Crystal record: Sc2InGaS6 (P-6m2)

Sc2InGaS6 was built from Sc2InGaO6 (P-6m2; itself made from ScGaO3 by substitution) by replacing O by S.

We optimised the atoms and lattice with plane-wave PBEsol in VASP, keeping the symmetry. We then ran the hybrid HSE06 (VASP) and SCAN (VASP) on the result. For comparison we relaxed it with the machine-learned potential MACE-MPA-0.

Computing times, on virtual CPUs of a shared server
Method | k-points | One run
PBEsol (VASP) | 7×7×2 | 3 min on 1 CPU
SCAN (VASP) | 7×7×2 | 5.2 min on 2 CPUs
HSE06 (VASP) | 4×4×1 | 7.8 min on 2 CPUs
MACE-MPA-0 | n/a | under 1 s on 1 CPU
One run is the wall time to compute the 10-atom cell from scratch, at fixed geometry with those k-points, plus any analysis of its bands, orbitals and charges, which differs between methods.

A machine-learned potential finds that this structure, once disturbed, distorts and gains at least 143 meV per atom. The formation energy's elemental references include the S8 molecule.

The crystal is hexagonal (P-6m2). Its primitive cell in POSCAR format:
Sc2InGaS6
1.0
4.0651 0 0
-2.0325 3.5205 0
0 0 15.0856
S Sc Ga In
6 2 1 1
Direct
0.6667 0.3333 0.3232
0 0 0.5
0.6667 0.3333 0.6768
0 0 0
0.3333 0.6667 0.8387
0.3333 0.6667 0.1613
0 0 0.2407
0 0 0.7593
0.3333 0.6667 0
0.6667 0.3333 0.5

Sc has 6 S at 2.64 to 2.66 Å; In has 5 S at 2.35 to 2.67 Å; Ga has 5 S at 2.35 to 2.43 Å.

Band gap (eV): PBEsol gives 0.18, HSE06 gives 1.23, SCAN gives 0.59
Formation energy (eV/atom): PBEsol gives −1.110, MACE-MPA-0 gives −1.094
Volume per atom (Å³): PBEsol gives 21.59, MACE-MPA-0 gives 22.27
Bulk modulus (GPa): MACE-MPA-0 gives 77

The PBEsol gap is so narrow that the bands may be crossed or inverted.

At 0 K, MACE-MPA-0 finds it unstable, with imaginary vibration at the zone centre (down to 150i cm⁻¹).